Computed properties of V2Nb3MoC4 (P3m1)

This crystal was built from Ti2Nb3CrC4 (P3m1; itself made from Ti3C2 by substitution) by replacing Cr by Mo, then replacing Ti by V.

How was it computed?
The geometry is from PBEsol (VASP, 520 eV cutoff) under symmetry constraints. Values from the machine-learned potential PET-OMat-S follow a separate relaxation.

Computing times, on virtual CPUs of a shared Intel Xeon server
Method | k-points | One run
PBEsol (VASP) | 13×13×2 | not given
rMS-RPBEl (VASP) | 13×13×2 | not given
r2SCAN (Quantum ESPRESSO) | 13×13×2 | 9.2 min on 16 CPUs
RPA@r2SCAN (VASP) | n/a | not given
PET-OMat-S | n/a | under 1 s on 1 CPU
One run is the wall time to compute the 10-atom cell from scratch, at fixed geometry with those k-points, plus any analysis of its bands, orbitals and charges, which differs between methods. The RPA's time for a cell covers about twenty starts of its program, on the primitive cell and several k-meshes, which count as one run.

A machine-learned potential finds that this structure, once disturbed, distorts and gains at least 147 meV per atom. The formation energy's elemental references include diamond-cubic C. The density of states is a broadened average over interpolated bands, and can be 20% or more from the value at the Fermi level itself. The spins were started parallel, and another order may lie lower.

Where are the atoms?
The crystal is trigonal (P3m1). Its primitive cell in JSON:
{"lattice_angstrom": [[3.0387, 0.0, 0.0], [-1.5193, 2.6316, 0.0], [0.0, 0.0, 14.9406]], "species": ["C", "C", "C", "C", "V", "V", "Mo", "Nb", "Nb", "Nb"], "fractional": [[0.6667, 0.3333, 0.9261], [0.3333, 0.6667, 0.4025], [0.6667, 0.3333, 0.5783], [0.3333, 0.6667, 0.0844], [0.6667, 0.3333, 0.3412], [0.0, 0.0, 0.0051], [0.0, 0.0, 0.4918], [0.3333, 0.6667, 0.8461], [0.6667, 0.3333, 0.1647], [0.3333, 0.6667, 0.6598]]}

What is known of its stability?
At 0 K, PET-OMat-S finds it unstable, with imaginary vibration at the zone centre (down to 72i cm⁻¹). The RPA's numerical error is about 5 meV per atom in a crystal with a clear gap and 15 in one without, or at times three times that, so it doesn't resolve smaller differences. In RPA@r2SCAN (VASP), at the PBEsol geometry and so with some strain energy, this crystal's formation energy from the elements is −0.223 eV/atom.

What does the calculation predict?
Property | PBEsol | PET-OMat-S
Formation energy (eV/atom) | −0.246 | −0.231
Spin moment per atom (μB) | 0.04 | n/a
Volume per atom (Å³) | 11.95 | 12.45
Density of states at E_F (states/eV per atom) | 0.81 | n/a

It has no band gap in PBEsol, and the states at the Fermi level are mainly Nb d and V d.